Relaxed structures: ScAgGa

In ScAgGa, a fraction x of the Sc atoms was replaced by Zr. Every composition used one cell of 12 atoms with 4 of these sites, and the atoms and the lattice relaxed.

ScAgGa (Cmcm), relaxed in r2SCAN (our DFT code):
{"group": "Cmcm", "cell": {"a": 4.46, "b": 7.718, "c": 6.421}, "sites": [["Ag", "4c", 0, 0.3332, 0.25], ["Ga", "4c", 0, 0.3335, 0.75], ["Sc", "4a", 0, 0, 0]]}

ScAgGa (Cmcm), relaxed in PBEsol (our DFT code):
{"group": "Cmcm", "cell": {"a": 4.445, "b": 7.7, "c": 6.268}, "sites": [["Ag", "4c", 0, 0.3333, 0.25], ["Ga", "4c", 0, 0.3335, 0.75], ["Sc", "4a", 0, 0, 0]]}

ScAgGa (Cmcm), relaxed in optPBE-vdW (VASP):
{"group": "Cmcm", "cell": {"a": 4.523, "b": 7.833, "c": 6.386}, "sites": [["Ag", "4c", 0, 0.3333, 0.25], ["Ga", "4c", 0, 0.3335, 0.75], ["Sc", "4a", 0, 0, 0]]}

ScAgGa (Cmcm), relaxed in r2SCAN+rVV10 (our DFT code):
{"group": "Cmcm", "cell": {"a": 4.446, "b": 7.698, "c": 6.37}, "sites": [["Ag", "4c", 0, 0.3333, 0.25], ["Ga", "4c", 0, 0.3335, 0.75], ["Sc", "4a", 0, 0, 0]]}

ScAgGa (Cmcm), relaxed in HSE06 (our DFT code):
{"group": "Cmcm", "cell": {"a": 4.477, "b": 7.742, "c": 6.46}, "sites": [["Ag", "4c", 0, 0.3332, 0.25], ["Ga", "4c", 0, 0.3333, 0.75], ["Sc", "4a", 0, 0, 0]]}

ScAgGa (Cmcm), relaxed in HISS (our DFT code):
{"group": "Cmcm", "cell": {"a": 4.465, "b": 7.724, "c": 6.465}, "sites": [["Ag", "4c", 0, 0.3332, 0.25], ["Ga", "4c", 0, 0.3333, 0.75], ["Sc", "4a", 0, 0, 0]]}

ZrSc3Ag4Ga4 (C2/m), relaxed in PBEsol (our DFT code):
{"group": "C2/m", "cell": {"a": 14.673, "b": 4.448, "c": 7.722, "beta": 121.71}, "sites": [["Ag", "4i", 0.1239, 0, 0.7871], ["Ag", "4i", 0.1252, 0.5, 0.2947], ["Ga", "4i", 0.1169, 0.5, 0.9511], ["Ga", "4i", 0.1278, 0, 0.4598], ["Sc", "2d", 0, 0.5, 0.5], ["Sc", "4i", 0.2469, 0, 0.2422], ["Zr", "2a", 0, 0, 0]]}

ZrSc3Ag4Ga4 (C2/m), relaxed in HISS (our DFT code):
{"group": "C2/m", "cell": {"a": 15.019, "b": 4.467, "c": 7.753, "beta": 121.07}, "sites": [["Ag", "4i", 0.1228, 0, 0.7859], ["Ag", "4i", 0.1245, 0.5, 0.2945], ["Ga", "4i", 0.1123, 0.5, 0.9473], ["Ga", "4i", 0.126, 0, 0.4574], ["Sc", "2d", 0, 0.5, 0.5], ["Sc", "4i", 0.2472, 0, 0.2423], ["Zr", "2a", 0, 0, 0]]}

ZrScAg2Ga2 (C2/m), relaxed in r2SCAN (our DFT code):
{"group": "C2/m", "cell": {"a": 7.745, "b": 4.471, "c": 6.379, "beta": 90.01}, "sites": [["Ag", "4i", 0.1667, 0.5, 0.7484], ["Ga", "4i", 0.1667, 0.5, 0.2367], ["Sc", "2c", 0, 0, 0.5], ["Zr", "2a", 0, 0, 0]]}

ZrScAg2Ga2 (C2/m), relaxed in PBEsol (our DFT code):
{"group": "C2/m", "cell": {"a": 7.709, "b": 4.45, "c": 6.256, "beta": 90.01}, "sites": [["Ag", "4i", 0.1666, 0.5, 0.7494], ["Ga", "4i", 0.1668, 0.5, 0.2393], ["Sc", "2c", 0, 0, 0.5], ["Zr", "2a", 0, 0, 0]]}

ZrScAg2Ga2 (C2/m), relaxed in optPBE-vdW (VASP):
{"group": "C2/m", "cell": {"a": 7.844, "b": 4.529, "c": 6.36, "beta": 90.0}, "sites": [["Ag", "4i", 0.1666, 0.5, 0.7466], ["Ga", "4i", 0.1668, 0.5, 0.2378], ["Sc", "2c", 0, 0, 0.5], ["Zr", "2a", 0, 0, 0]]}

ZrScAg2Ga2 (C2/m), relaxed in r2SCAN+rVV10 (our DFT code):
{"group": "C2/m", "cell": {"a": 7.721, "b": 4.458, "c": 6.335, "beta": 90.01}, "sites": [["Ag", "4i", 0.1667, 0.5, 0.252], ["Ga", "4i", 0.1667, 0.5, 0.7622], ["Sc", "2c", 0, 0, 0.5], ["Zr", "2a", 0, 0, 0]]}

ZrScAg2Ga2 (C2/m), relaxed in HSE06 (our DFT code):
{"group": "C2/m", "cell": {"a": 7.774, "b": 4.49, "c": 6.391, "beta": 90.01}, "sites": [["Ag", "4i", 0.1667, 0.5, 0.7491], ["Ga", "4i", 0.1668, 0.5, 0.2325], ["Sc", "2c", 0, 0, 0.5], ["Zr", "2a", 0, 0, 0]]}

ZrScAg2Ga2 (C2/m), relaxed in HISS (our DFT code):
{"group": "C2/m", "cell": {"a": 7.749, "b": 4.476, "c": 6.406, "beta": 90.0}, "sites": [["Ag", "4i", 0.1667, 0.5, 0.2505], ["Ga", "4i", 0.1668, 0.5, 0.7692], ["Sc", "2c", 0, 0, 0.5], ["Zr", "2a", 0, 0, 0]]}

Zr3ScAg4Ga4 (C2/m), relaxed in PBEsol (our DFT code):
{"group": "C2/m", "cell": {"a": 14.547, "b": 4.47, "c": 7.754, "beta": 122.14}, "sites": [["Ag", "4i", 0.1248, 0, 0.7951], ["Ag", "4i", 0.1253, 0.5, 0.2881], ["Ga", "4i", 0.123, 0, 0.4571], ["Ga", "4i", 0.1317, 0.5, 0.9641], ["Sc", "2a", 0, 0, 0], ["Zr", "2d", 0, 0.5, 0.5], ["Zr", "4i", 0.2464, 0.5, 0.7423]]}

Zr3ScAg4Ga4 (C2/m), relaxed in HISS (our DFT code):
{"group": "C2/m", "cell": {"a": 14.858, "b": 4.482, "c": 7.788, "beta": 121.59}, "sites": [["Ag", "4i", 0.1226, 0, 0.7942], ["Ag", "4i", 0.1277, 0.5, 0.2895], ["Ga", "4i", 0.1226, 0, 0.4579], ["Ga", "4i", 0.1375, 0.5, 0.9692], ["Sc", "2a", 0, 0, 0], ["Zr", "2d", 0, 0.5, 0.5], ["Zr", "4i", 0.246, 0.5, 0.7417]]}

ZrAgGa (started in P63/mmc), relaxed in optPBE-vdW (VASP):
{"group": "Cmcm", "cell": {"a": 4.561, "b": 7.9, "c": 6.231}, "sites": [["Ag", "4c", 0, 0.3333, 0.25], ["Ga", "4c", 0, 0.3334, 0.75], ["Zr", "4a", 0, 0, 0]]}

ZrAgGa (started in P63/mmc), relaxed in r2SCAN+rVV10 (our DFT code):
{"group": "Cmcm", "cell": {"a": 4.491, "b": 7.777, "c": 6.206}, "sites": [["Ag", "4c", 0, 0.3333, 0.25], ["Ga", "4c", 0, 0.3333, 0.75], ["Zr", "4a", 0, 0, 0]]}

ZrAgGa (started in P63/mmc), relaxed in HISS (our DFT code):
{"group": "Cmcm", "cell": {"a": 4.494, "b": 7.783, "c": 6.29}, "sites": [["Ag", "4c", 0, 0.3334, 0.25], ["Ga", "4c", 0, 0.3332, 0.75], ["Zr", "4a", 0, 0, 0]]}
